Computed properties of CaLaZnNbO6 (P1)

This crystal was derived from BaLaZnNbO6 (P1) by replacing Ba by Ca.

Our DFT code relaxed the cell in PBEsol, with our DFT code's soft PAW datasets, plane waves to 420 eV, Gaussian smearing of 0.02 eV. A copy was also relaxed with the hybrid HSE06 (our DFT code) and the machine-learned potential SevenNet-0.

Computing times, on virtual CPUs of a shared AMD EPYC server
Method | k-points | One run
PBEsol (our DFT code) | 6×5×5 | 54 s on 1 CPU
r2SCAN (our DFT code) | 6×5×5 | 63 s on 1 CPU
MGGAC (VASP) | 6×5×5 | not given
RS-DDH (VASP) | 3×3×3 | not given
HSE06 (our DFT code) | 3×3×3 | 62 s on 1 CPU
SevenNet-0 | n/a | under 1 s on 1 CPU
One run is the wall time to compute the 10-atom cell from scratch, at fixed geometry with those k-points, plus any analysis of its bands, orbitals and charges, which differs between methods. One run of RS-DDH (VASP) leaves out the run for its permittivity. Semilocal runs correct the energies, forces and stresses of HSE06 (our DFT code) for a coarse k-mesh, and a single run's time leaves them out.

The relaxed crystal lies within 0.1 Å of the higher symmetry Cm. In a test of crystals so near a higher symmetry, about one in twenty had stopped over 1 meV per atom short of its minimum. The HSE06 k-mesh is coarse, which can put its gap about 0.05 eV off.

data_CaLaZnNbO6
_symmetry_space_group_name_H-M 'P1'
_symmetry_Int_Tables_number 1
_cell_length_a 5.556
_cell_length_b 5.579
_cell_length_c 5.58
_cell_angle_alpha 60.09
_cell_angle_beta 60.15
_cell_angle_gamma 89.96
loop_
_atom_site_label
_atom_site_fract_x
_atom_site_fract_y
_atom_site_fract_z
O1 0.4462 0.9512 0.6178
O2 0.9428 0.9491 0.6177
O3 0.5652 0.5505 0.39
O4 0.9926 0.3797 0.0253
O5 0.516 0.1077 0.982
O6 0.0538 0.5507 0.3887
Zn1 0.2533 0.7496 0.5006
Nb1 0.7551 0.2501 0.4975
Ca1 0.0001 0.9756 0.0034
La1 0.5048 0.5157 0.9969

Band gap (eV): PBEsol gives 3.17, HSE06 gives 4.98
Formation energy (eV/atom): PBEsol gives −2.812, HSE06 gives −2.843, SevenNet-0 gives −2.735
Volume per atom (Å³): PBEsol gives 12.28, HSE06 gives 12.44, SevenNet-0 gives 12.91
Bulk modulus (GPa): PBEsol gives 152, HSE06 gives 151, SevenNet-0 gives 132
Long-wavelength refractive index: PBEsol gives 2.27

In PBEsol the gap is indirect; the valence edge is mainly O p; the conduction edge is mainly Nb d.

At 0 K, PBEsol finds no imaginary vibration at the zone centre, though SevenNet-0 finds it unstable, with imaginary vibration in a supercell of 80 atoms (down to 99i cm⁻¹).